Relaxed structures: La8N4S3Se3

In La8N4S3Se3, every S atom was replaced by O or Te. Each began in the structure of La8N4S3Se3, and the atoms and the lattice relaxed within its symmetry.

La8N4O3Se3 (Pm), unstable to distortion according to a learned potential, relaxed in PBEsol (VASP):
{"group": "Pm", "cell": {"a": 7.138, "b": 3.879, "c": 14.097, "beta": 94.42}, "sites": [["La", "1a", 0.2203, 0, 0.4159], ["La", "1a", 0.2908, 0, 0.1703], ["La", "1a", 0.6609, 0, 0.8463], ["La", "1a", 0.8313, 0, 0.561], ["La", "1b", 0.2521, 0.5, 0.9215], ["La", "1b", 0.2749, 0.5, 0.6643], ["La", "1b", 0.6783, 0.5, 0.0818], ["La", "1b", 0.8108, 0.5, 0.3185], ["N", "1a", 0.1631, 0, 0.5802], ["N", "1a", 0.8943, 0, 0.4032], ["N", "1b", 0.352, 0.5, 0.0873], ["N", "1b", 0.5776, 0.5, 0.9244], ["O", "1a", 0.3336, 0, 0.8032], ["O", "1a", 0.6338, 0, 0.1931], ["O", "1b", 0.1455, 0.5, 0.3062], ["Se", "1a", 0.9746, 0, 0.0094], ["Se", "1b", 0.5312, 0.5, 0.4885], ["Se", "1b", 0.8749, 0.5, 0.7249]]}
